Relaxed structures: MoIr3

The amount of Nb in MoIr3 was varied, by putting it in place of one Mo atom in cells of 24 and 16 atoms. In each cell the atoms and the lattice relaxed.

MoIr3 (P63/mmc), relaxed in MS0 (VASP):
{"group": "P6_3/mmc", "cell": {"a": 5.457, "c": 4.355}, "sites": [["Ir", "6h", 0.1658, 0.3317, 0.25], ["Mo", "2d", "1/3", "2/3", 0.75]]}

MoIr3 (P63/mmc), relaxed in HSEsol (our DFT code):
{"group": "P6_3/mmc", "cell": {"a": 5.443, "c": 4.337}, "sites": [["Ir", "6h", 0.1664, 0.3327, 0.25], ["Mo", "2d", "1/3", "2/3", 0.75]]}

Nb substituting for Mo in MoIr3 (P63/mmc), 16.7% Nb, relaxed in r2SCAN (our DFT code):
{"group": "R32", "cell": {"a": 9.543, "c": 13.194}, "sites": [["Ir", "9d", 0, 0.5003, 0], ["Ir", "9e", 0, 0.8333, 0.5], ["Ir", "18f", 0, 0.8313, 0.8326], ["Ir", "18f", 0.0016, 0.5007, 0.333], ["Mo", "6c", 0, 0, 0.3327], ["Mo", "9e", 0, 0.3339, 0.5], ["Nb", "3a", 0, 0, 0]]}

Nb substituting for Mo in MoIr3 (P63/mmc), 16.7% Nb, relaxed in PBEsol (our DFT code):
{"group": "R32", "cell": {"a": 9.503, "c": 13.142}, "sites": [["Ir", "9d", 0, 0.8333, 0], ["Ir", "9e", 0, 0.5002, 0.5], ["Ir", "18f", 0, 0.8315, 0.3326], ["Ir", "18f", 0.0015, 0.5007, 0.8331], ["Mo", "6c", 0, 0, 0.1672], ["Mo", "9d", 0, 0.3339, 0], ["Nb", "3b", 0, 0, 0.5]]}

Nb substituting for Mo in MoIr3 (P63/mmc), 16.7% Nb, relaxed in MS0 (VASP):
{"group": "R32", "cell": {"a": 9.462, "c": 13.1}, "sites": [["Ir", "9d", 0, 0.8328, 0], ["Ir", "9e", 0, 0.5008, 0.5], ["Ir", "18f", 0, 0.8309, 0.6674], ["Ir", "18f", 0.0016, 0.5013, 0.8331], ["Mo", "6c", 0, 0, 0.1673], ["Mo", "9d", 0, 0.334, 0], ["Nb", "3b", 0, 0, 0.5]]}

Nb substituting for Mo in MoIr3 (P63/mmc), 16.7% Nb, relaxed in HSE06 (our DFT code):
{"group": "R32", "cell": {"a": 9.491, "c": 13.119}, "sites": [["Ir", "9d", 0, 0.8332, 0], ["Ir", "9e", 0, 0.5002, 0.5], ["Ir", "18f", 0.0001, 0.8313, 0.3325], ["Ir", "18f", 0.0016, 0.5006, 0.8331], ["Mo", "6c", 0, 0, 0.1672], ["Mo", "9d", 0, 0.334, 0], ["Nb", "3b", 0, 0, 0.5]]}

Nb substituting for Mo in MoIr3 (P63/mmc), 16.7% Nb, relaxed in HSEsol (our DFT code):
{"group": "R32", "cell": {"a": 9.438, "c": 13.048}, "sites": [["Ir", "9d", 0, 0.8332, 0], ["Ir", "9e", 0, 0.5002, 0.5], ["Ir", "18f", 0, 0.8313, 0.3325], ["Ir", "18f", 0.0016, 0.5006, 0.8331], ["Mo", "6c", 0, 0, 0.1672], ["Mo", "9d", 0, 0.334, 0], ["Nb", "3b", 0, 0, 0.5]]}

Nb substituting for Mo in MoIr3 (P63/mmc), 25% Nb, relaxed in r2SCAN (our DFT code):
{"group": "P-6m2", "cell": {"a": 5.513, "c": 8.807}, "sites": [["Ir", "3j", 0.5, 0, 0], ["Ir", "3k", 0.0004, 0.5002, 0.5], ["Ir", "6n", 0.3368, 0.1684, 0.2518], ["Mo", "1b", 0, 0, 0.5], ["Mo", "2h", "1/3", "2/3", 0.2494], ["Nb", "1a", 0, 0, 0]]}

Nb substituting for Mo in MoIr3 (P63/mmc), 25% Nb, relaxed in PBEsol (our DFT code):
{"group": "P-6m2", "cell": {"a": 5.489, "c": 8.772}, "sites": [["Ir", "3j", 0.5001, 0.0001, 0], ["Ir", "3k", 0.0004, 0.5002, 0.5], ["Ir", "6n", 0.3365, 0.1682, 0.2517], ["Mo", "1b", 0, 0, 0.5], ["Mo", "2h", "1/3", "2/3", 0.2495], ["Nb", "1a", 0, 0, 0]]}

Nb substituting for Mo in MoIr3 (P63/mmc), 25% Nb, relaxed in MS0 (VASP):
{"group": "P-6m2", "cell": {"a": 5.467, "c": 8.741}, "sites": [["Ir", "3j", 0.5006, 0.0012, 0], ["Ir", "3k", 0.5004, 0.0008, 0.5], ["Ir", "6n", 0.3377, 0.1689, 0.2518], ["Mo", "1b", 0, 0, 0.5], ["Mo", "2h", "1/3", "2/3", 0.2494], ["Nb", "1a", 0, 0, 0]]}

Nb substituting for Mo in MoIr3 (P63/mmc), 25% Nb, relaxed in HSE06 (our DFT code):
{"group": "P-6m2", "cell": {"a": 5.483, "c": 8.757}, "sites": [["Ir", "3j", 0.0002, 0.5001, 0], ["Ir", "3k", 0.0007, 0.5003, 0.5], ["Ir", "6n", 0.3368, 0.1684, 0.2518], ["Mo", "1b", 0, 0, 0.5], ["Mo", "2h", "1/3", "2/3", 0.2493], ["Nb", "1a", 0, 0, 0]]}

Nb substituting for Mo in MoIr3 (P63/mmc), 25% Nb, relaxed in HSEsol (our DFT code):
{"group": "P-6m2", "cell": {"a": 5.452, "c": 8.709}, "sites": [["Ir", "3j", 0.0001, 0.5, 0], ["Ir", "3k", 0.0006, 0.5003, 0.5], ["Ir", "6n", 0.3368, 0.1684, 0.2518], ["Mo", "1b", 0, 0, 0.5], ["Mo", "2h", "1/3", "2/3", 0.2493], ["Nb", "1a", 0, 0, 0]]}
